Mo2Ti2CN (Pm)

This crystal was built from Hf2Ti2CN (Pm; itself made from Ti2N by substitution) by replacing Hf by Mo.

Structure relaxed by PBE in the program Quantum ESPRESSO. Relaxed separately: the machine-learned potential MACE-MPA-0.

Computing times, on virtual CPUs of a shared server
Method | k-points | One run
PBE (Quantum ESPRESSO) | 7×11×7 | 2.3 min on 4 CPUs
MS2 (VASP) | 7×11×7 | not given
MACE-MPA-0 | n/a | under 1 s on 1 CPU
One run is the wall time to compute the 6-atom cell from scratch, at fixed geometry with those k-points, plus any analysis of its bands, orbitals and charges, which differs between methods.

The density of states is a broadened average over interpolated bands, and can be 20% or more from the value at the Fermi level itself. The formation energy's elemental references include diamond-cubic C.

The crystal is monoclinic (Pm). Its primitive cell in extended XYZ format, in Å:
6
Lattice="5.2559 0.0013 0 0 0 2.9748 0.0012 -4.7299 0" pbc="T T T"
C 2.638 -2.359 1.487
N 5.219 -0.015 0
Ti 4.441 -1.206 1.487
Ti 3.46 -3.579 0
Mo 0.858 -3.514 1.487
Mo 1.784 -1.147 0

At 0 K, MACE-MPA-0 finds no imaginary vibration in a supercell of 48 atoms.

Formation energy (eV/atom): PBE gives −0.732, MACE-MPA-0 gives −0.696
Volume per atom (Å³): PBE gives 12.33, MACE-MPA-0 gives 12.28
Bulk modulus (GPa): MACE-MPA-0 gives 222
Density of states at E_F (states/eV per atom): PBE gives 0.59

It has no band gap in PBE, and the states at the Fermi level are mainly Mo d and Ti d.